Relaxed structures: ScFe6Ga6

In ScFe6Ga6, one Ga atom in 12 (site 2 of 3) was replaced by Al, Si or Hg. All runs used one cell of 26 atoms, in which the atoms and the lattice relaxed.

ScFe6Ga6 (C2/m), spin-polarized, relaxed in r2SCAN:
{"group": "C2/m", "cell": {"a": 9.803, "b": 8.562, "c": 4.972, "beta": 120.43}, "sites": [["Fe", "4e", 0.25, 0.25, 0], ["Fe", "4f", 0.25, 0.25, 0.5], ["Fe", "4i", 0.2428, 0, 0.7429], ["Ga", "4g", 0, 0.3416, 0], ["Ga", "4h", 0, 0.1791, 0.5], ["Ga", "4i", 0.1723, 0.5, 0.6723], ["Sc", "2a", 0, 0, 0]]}

ScFe6Ga6 (started in C2/m), spin-polarized, relaxed in PBEsol (doubtful: it relaxed to a cell whose proportions differ from the given one's by over 8%):
{"group": "Immm", "cell": {"a": 4.917, "b": 8.279, "c": 8.464}, "sites": [["Fe", "4h", 0, 0.2564, 0.5], ["Fe", "8k", 0.25, 0.25, 0.25], ["Ga", "4g", 0, 0.327, 0], ["Ga", "4i", 0, 0, 0.3407], ["Ga", "4j", 0, 0.5, 0.3232], ["Sc", "2a", 0, 0, 0]]}

Al substituting for Ga (site 2 of 3) in ScFe6Ga6 (C2/m), 1 in 12, spin-polarized, relaxed in r2SCAN:
26
Lattice="-2.4779 4.2285 -4.2846 2.4779 -4.2285 -4.2846 -7.4388 -4.2316 4.2846" pbc="T T T"
Al 0 0 -5.609
Sc -2.48 -4.23 -4.267
Fe -4.959 -2.173 -4.288
Fe -0.001 -2.183 -4.283
Ga -2.466 -1.458 -4.299
Ga -2.465 1.452 -4.293
Ga -4.958 -0.002 -2.923
Ga 0 0 -2.923
Ga -4.982 -4.227 -2.74
Ga 0.021 -4.233 -2.74
Fe -3.715 -2.115 -2.151
Fe -3.72 -6.342 -2.144
Fe -8.673 -2.117 -2.142
Fe -6.206 -2.112 -2.149
Fe -1.241 -2.119 -2.144
Fe -3.71 2.109 -2.149
Fe -1.244 2.113 -2.142
Ga -7.436 0 -1.531
Ga -2.481 -0.003 -1.531
Ga -2.48 -4.23 -1.354
Ga -4.974 -5.683 -0.008
Ga -4.973 -2.773 -0.015
Fe -2.48 -2.059 -0.003
Fe -7.438 -2.049 0.002
Sc 0 0 -0.009
Fe -3.723 -2.116 2.134

Al substituting for Ga (site 2 of 3) in ScFe6Ga6 (C2/m), 1 in 12, spin-polarized, relaxed in PBEsol (doubtful: it relaxed to a cell whose proportions differ from the given one's by over 8%):
26
Lattice="-2.4538 4.1415 -4.2353 2.4538 -4.1415 -4.2353 -7.361 -4.1413 4.2353" pbc="T T T"
Fe 1.223 -2.069 -6.35
Al 0 0 -5.556
Sc -2.454 -4.141 -4.224
Fe -4.907 -2.121 -4.238
Fe -0.001 -2.129 -4.234
Ga -2.443 -1.433 -4.246
Ga -2.444 1.431 -4.239
Ga -4.907 0 -2.885
Ga 0 0 -2.886
Ga -4.926 -4.138 -2.73
Ga 0.019 -4.145 -2.73
Fe -3.68 -6.208 -2.118
Fe -8.584 -2.072 -2.115
Fe -6.141 -2.068 -2.122
Fe -3.677 -2.07 -2.125
Fe -1.227 -2.074 -2.118
Fe -3.674 2.068 -2.122
Ga -7.361 0.003 -1.497
Ga -2.454 -0.003 -1.497
Ga -2.454 -4.141 -1.348
Ga -4.917 -5.572 -0.004
Ga -4.918 -2.708 -0.011
Fe -7.36 -2.012 0.002
Fe -2.454 -2.02 -0.003
Sc 0 0 -0.012
Fe -3.684 -2.072 2.111

Si substituting for Ga (site 2 of 3) in ScFe6Ga6 (C2/m), 1 in 12, spin-polarized, relaxed in r2SCAN:
26
Lattice="-2.4908 4.1954 -4.2787 2.4908 -4.1954 -4.2787 -7.4796 -4.1997 4.2787" pbc="T T T"
Sc 0 0 -8.537
Fe -3.737 -2.1 -6.413
Fe -1.237 -2.051 -6.411
Fe -1.234 2.062 -6.416
Si 0 0 -5.65
Fe -4.986 -2.17 -4.279
Fe 0.001 -2.105 -4.296
Ga -2.505 -1.427 -4.269
Ga -2.504 1.428 -4.274
Ga -4.985 -0.002 -2.917
Ga 0 0 -2.915
Ga -4.974 -4.212 -2.763
Ga -0.015 -4.183 -2.763
Fe -6.246 -6.262 -2.137
Fe -6.242 -2.148 -2.132
Fe -3.743 -2.1 -2.134
Fe -1.247 -2.089 -2.139
Ga -7.477 -0.022 -1.534
Ga -2.494 0.018 -1.534
Ga -2.494 -4.198 -1.354
Ga -4.975 -5.627 0.004
Ga -4.975 -2.773 0.01
Fe -7.48 -2.094 -0.017
Fe -2.493 -2.03 0
Sc -4.985 -0.002 -0.007
Fe -6.232 -2.11 2.139

Si substituting for Ga (site 2 of 3) in ScFe6Ga6 (C2/m), 1 in 12, spin-polarized, relaxed in PBEsol (doubtful: it relaxed to a cell whose proportions differ from the given one's by over 8%):
26
Lattice="-2.4582 4.1022 -4.2265 2.4582 -4.1022 -4.2265 -7.376 -4.1029 4.2265" pbc="T T T"
Sc 0 0 -8.426
Fe -1.218 -1.993 -6.334
Fe -1.216 2.006 -6.339
Si 0 0 -5.579
Fe -4.919 -2.115 -4.227
Fe 0.003 -2.04 -4.244
Ga -2.469 -1.398 -4.221
Ga -2.47 1.402 -4.223
Ga -4.917 0 -2.872
Ga 0 0 -2.859
Ga -4.9 -4.12 -2.753
Ga -0.017 -4.085 -2.753
Fe -6.16 -6.109 -2.112
Fe -6.158 -2.11 -2.108
Fe -3.69 -2.05 -2.111
Fe -1.231 -2.04 -2.115
Fe -6.144 2.049 -2.111
Ga -7.374 -0.025 -1.492
Ga -2.46 0.024 -1.492
Ga -2.459 -4.103 -1.347
Ga -4.906 -5.505 0.003
Ga -4.907 -2.705 0.005
Fe -7.379 -2.062 -0.018
Fe -2.457 -1.988 -0.001
Sc -4.917 0 -0.007
Fe -6.145 -2.063 2.112

Hg substituting for Ga (site 2 of 3) in ScFe6Ga6 (C2/m), 1 in 12, spin-polarized, relaxed in r2SCAN:
26
Lattice="-2.4842 4.2846 -4.2953 2.4842 -4.2846 -4.2953 -7.4692 -4.2944 4.2953" pbc="T T T"
Fe -3.733 -2.144 -6.441
Hg 0 0 -5.652
Fe -0.002 -2.301 -4.274
Fe -4.978 -2.195 -4.294
Ga -2.485 -1.526 -4.29
Ga -2.481 1.514 -4.293
Ga -4.977 -0.005 -2.956
Ga 0 0 -2.91
Ga -4.964 -4.265 -2.753
Ga -0.021 -4.314 -2.753
Fe -6.202 -2.071 -2.151
Fe -3.752 2.061 -2.151
Fe -1.22 2.076 -2.15
Fe -3.74 -6.412 -2.144
Fe -3.736 -2.15 -2.146
Fe -1.245 -2.167 -2.144
Ga -7.467 0.033 -1.553
Ga -2.486 -0.043 -1.553
Ga -2.493 -4.29 -1.363
Ga -4.988 -5.808 0.003
Ga -4.984 -2.768 0.006
Fe -2.491 -2.099 0.001
Fe -7.468 -1.993 0.021
Sc -4.977 -0.005 -0.017
Sc 0 0 -0.027
Fe -6.249 -6.37 2.145

Hg substituting for Ga (site 2 of 3) in ScFe6Ga6 (C2/m), 1 in 12, spin-polarized, relaxed in PBEsol (doubtful: it relaxed to a cell whose proportions differ from the given one's by over 8%):
26
Lattice="-2.4611 4.2056 -4.2438 2.4611 -4.2056 -4.2438 -7.3916 -4.2106 4.2438" pbc="T T T"
Fe -3.694 -2.101 -6.362
Hg 0 0 -5.599
Fe -0.001 -2.255 -4.221
Fe -4.927 -2.143 -4.24
Ga -2.459 -1.501 -4.238
Ga -2.458 1.489 -4.242
Ga -4.926 -0.003 -2.91
Ga 0 0 -2.887
Ga -4.921 -4.18 -2.735
Ga -0.01 -4.236 -2.735
Fe -3.702 -6.291 -2.12
Fe -3.698 -2.109 -2.118
Fe -1.228 -2.125 -2.12
Fe -6.138 -2.021 -2.122
Fe -3.715 2.016 -2.122
Fe -1.207 2.027 -2.125
Ga -7.39 0.037 -1.513
Ga -2.463 -0.042 -1.513
Ga -2.465 -4.208 -1.353
Ga -4.934 -5.699 0.002
Ga -4.932 -2.71 0.006
Fe -2.465 -2.067 0.004
Fe -7.391 -1.955 0.023
Sc -4.926 -0.003 -0.009
Sc 0 0 -0.04
Fe -6.185 -6.237 2.119
